Computed properties of LiBiSe3 (R-3c)

LiBiSe3 was derived from LiNbO3 (R-3c) by replacing Nb by Bi, then replacing O by Se.

How was it computed?
Structure relaxed by PBE in the program VASP. Relaxed separately: the machine-learned potential SevenNet-l3i5.

Computing times, on virtual CPUs of a shared server
Method | k-points | One run
PBE (VASP) | 6×6×6 | not given
r2SCAN (GPAW) | 6×6×6 | 6 min on 6 CPUs
SevenNet-l3i5 | n/a | 1.4 s on 1 CPU
One run is the wall time to compute the 10-atom cell from scratch, at fixed geometry with those k-points, plus any analysis of its bands, orbitals and charges, which differs between methods.

The cell's proportions changed by 38% as it relaxed. A machine-learned potential finds that this structure, once disturbed, distorts and gains at least 223 meV per atom. The density of states is a broadened average over interpolated bands, and can be 20% or more from the value at the Fermi level itself.

Where are the atoms?
{"space_group": "R-3c (No. 167, hexagonal axes)", "abc_angstrom": [7.748, 7.748, 14.917], "angles": [90, 90, 120], "sites": [["Li", "6a", 0, 0, 0.25], ["Se", "18e", 0, 0.3178, 0.25], ["Bi", "6b", 0, 0, 0]]}

What does the calculation predict?
Formation energy (eV/atom): PBE gives −0.243, SevenNet-l3i5 gives −0.251
Volume per atom (Å³): PBE gives 25.85, SevenNet-l3i5 gives 26.45
Density of states at E_F (states/eV per atom): PBE gives 0.60
Highest phonon at Γ (cm⁻¹): PBE gives 386, SevenNet-l3i5 gives 335

It has no band gap in PBE, and the states at the Fermi level are mainly Se p.

What is known of its stability?
At 0 K, PBE finds it unstable, with imaginary vibration at the zone centre (down to 79i cm⁻¹).